Computed properties of HfNbAlC (P-3m1)

The starting structure is that of TiNbAlC (P-3m1), with Ti replaced by Hf.

How was it computed?
Structure relaxed by PBE in a DFT program. Relaxed separately: the machine-learned potential PET-OMAD-S.

Computing times, on virtual CPUs of a shared Intel Xeon (Granite Rapids) server
Method | k-points | One run
PBE | 14×14×3 | 57 s on 1 CPU
r2SCAN | 14×14×3 | 39 s on 1 CPU
PET-OMAD-S | n/a | under 1 s on 1 CPU
One run is the wall time to compute the 8-atom cell from scratch, at fixed geometry with those k-points, plus any analysis of its bands, orbitals and charges, which differs between methods.

The density of states is a broadened average over interpolated bands, and can be 20% or more from the value at the Fermi level itself. The formation energy's elemental references include diamond-cubic C.

Where are the atoms?
The crystal is trigonal (P-3m1). Its primitive cell in JSON:
{"lattice_angstrom": [[3.2002, 0.0, 0.0], [-1.6001, 2.7715, 0.0], [0.0, 0.0, 14.1473]], "species": ["C", "C", "Al", "Al", "Nb", "Nb", "Hf", "Hf"], "fractional": [[0.0, 0.0, 0.5], [0.0, 0.0, 0.0], [0.3333, 0.6667, 0.7427], [0.6667, 0.3333, 0.2573], [0.3333, 0.6667, 0.4152], [0.6667, 0.3333, 0.5848], [0.6667, 0.3333, 0.9097], [0.3333, 0.6667, 0.0903]]}

What does the calculation predict?
Property | PBE | PET-OMAD-S
Formation energy (eV/atom) | −0.643 | −0.642
Volume per atom (Å³) | 15.68 | 15.29
Bulk modulus (GPa) | 152 | 142
Density of states at E_F (states/eV per atom) | 0.32 | n/a
Shear modulus (GPa) | 112 | 95
Highest phonon at Γ (cm⁻¹) | 611 | 625

It has no band gap in PBE, and the states at the Fermi level are mainly Nb d and Hf d.

What is known of its stability?
At 0 K, PBE finds no imaginary vibration at the zone centre.